Mg2AgAu4 (I4/mmm)

Mg2AgAu4 was derived from Mg2RhAu4 (I4/mmm) by replacing Rh by Ag.

r2SCAN: meta-GGA DFT (our DFT code), gave the structure
HSE06: hybrid DFT (our DFT code), relaxed for itself
PBEsol: plane-wave DFT (our DFT code), relaxed for itself

Computing times, on virtual CPUs of a shared AMD EPYC server
Method | k-points | One run
r2SCAN (our DFT code) | 9×9×9 | 71 s on 1 CPU
PBEsol (our DFT code) | 9×9×9 | 40 s on 1 CPU
TM (VASP) | 9×9×9 | not given
r2SCAN+rVV10 (our DFT code) | 9×9×9 | 36 s on 1 CPU
HSEsol (our DFT code) | 7×7×7 | 35 s on 8 CPUs
HSE06 (our DFT code) | 7×7×7 | 35 s on 8 CPUs
One run is the wall time to compute the 7-atom cell from scratch, at fixed geometry with those k-points, plus any analysis of its bands, orbitals and charges, which differs between methods.

The resistivity is only the part that phonons cause in a perfect, ordered crystal, by the Boltzmann equation with harmonic phonons and no thermal expansion. In tests, half of 74 compounds measured 1.1 to 2 times r2SCAN's value, or 1.2 to 2.1 times PBEsol's, in part from their defects. A quarter measured more, carbides often several times as much, and a few about a third less than was computed. Spin-orbit coupling is left out, and can matter with Au: in tests with Ta, W, Re, Ir and Pt, leaving it out put the resistivity 4 to 36% low. The mean over directions is the inverse of the mean conductivity, and is near a polycrystal's value. HSE06 tends to make a metal's bands too wide and its moments too large, so a GGA is often nearer to measurement.

data_Mg2AgAu4
_symmetry_space_group_name_H-M 'I4/mmm'
_symmetry_Int_Tables_number 139
_cell_length_a 5.704
_cell_length_b 5.704
_cell_length_c 8.077
_cell_angle_alpha 90
_cell_angle_beta 90
_cell_angle_gamma 90
loop_
_atom_site_label
_atom_site_fract_x
_atom_site_fract_y
_atom_site_fract_z
Mg1 0 0.5 0
Ag1 0 0 0
Au1 0.25 0.25 0.25

Property | Method and value
Formation energy (eV/atom) | r2SCAN gives −0.337, HSE06 gives −0.322, PBEsol gives −0.333
Volume per atom (Å³) | r2SCAN gives 18.77, HSE06 gives 18.97, PBEsol gives 18.36
Resistivity from phonons at 300 K (mean over directions), in μΩ cm | r2SCAN gives 7.7, PBEsol gives 6.8
Bulk modulus (GPa) | PBEsol gives 109

It has no band gap in r2SCAN. It has none in HSEsol or HSE06 either. Local-orbital vdW-DF2 in the program SIESTA has no result, as it relaxes the crystal to another structure.

At 0 K, r2SCAN finds no imaginary vibration in a supercell of 56 atoms.